Tetragonal IrGa4Al from first principles

The starting structure is a calculated one from the Alexandria database (agm005920910).

How was it computed?
The geometry is from r2SCAN (our DFT code, 500 eV cutoff) under symmetry constraints. Values from the hybrid HSE06 (our DFT code), PBEsol (our DFT code) and the machine-learned potential PET-MAD-S 1.6 follow a separate relaxation.

Computing times, on virtual CPUs of a shared AMD EPYC server
Method | k-points | One run
r2SCAN (our DFT code) | 7×7×7 | 79 s on 1 CPU
r2SCAN (GPAW) | 7×7×7 | not given
PBEsol (our DFT code) | 7×7×7 | 50 s on 1 CPU
r2SCAN+rVV10 (our DFT code) | 7×7×7 | 46 s on 1 CPU
HSE06 (our DFT code) | 7×7×7 | 53 s on 12 CPUs
PET-MAD-S 1.6 | n/a | under 1 s on 1 CPU
One run is the wall time to compute the 12-atom cell from scratch, at fixed geometry with those k-points, plus any analysis of its bands, orbitals and charges, which differs between methods.

HSE06 tends to make a metal's bands too wide and its moments too large, so a GGA is often nearer to measurement. The density of states is a broadened average over interpolated bands, and can be 20% or more from the value at the Fermi level itself. A review of the runs doubts the density of states from r2SCAN (our DFT code) and r2SCAN+rVV10 (our DFT code), as the average over energy may be far from the value at the Fermi level itself, and can even change the other way.

What does the calculation predict?
Property | r2SCAN | HSE06 | PBEsol | PET-MAD-S 1.6
Formation energy (eV/atom) | −0.348 | −0.415 | −0.338 | −0.389
Volume per atom (Å³) | 16.59 | 16.69 | 16.40 | 16.52
Bulk modulus (GPa) | n/a | 110 | 110 | 102
Density of states within 0.4 eV of E_F (states/eV per atom) | 0.34 | 0.27 | 0.37 | n/a
Shear modulus (GPa) | n/a | 42 | 33 | 56
Debye temperature from elasticity (K) | n/a | 295 | 263 | 338
Highest phonon at Γ (cm⁻¹) | n/a | 478 | 449 | 443

It has no band gap in r2SCAN. It has none in HSE06 either.

What is known of its stability?
At 0 K, PBEsol finds no imaginary vibration at the zone centre.

Where are the atoms?
data_IrGa4Al
_symmetry_space_group_name_H-M 'I4/mcm'
_symmetry_Int_Tables_number 140
_cell_length_a 6.436
_cell_length_b 6.436
_cell_length_c 9.609
_cell_angle_alpha 90
_cell_angle_beta 90
_cell_angle_gamma 90
loop_
_atom_site_label
_atom_site_fract_x
_atom_site_fract_y
_atom_site_fract_z
Al1 0 0 0
Ga1 0.3503 0.1497 0.1415
Ir1 0 0 0.25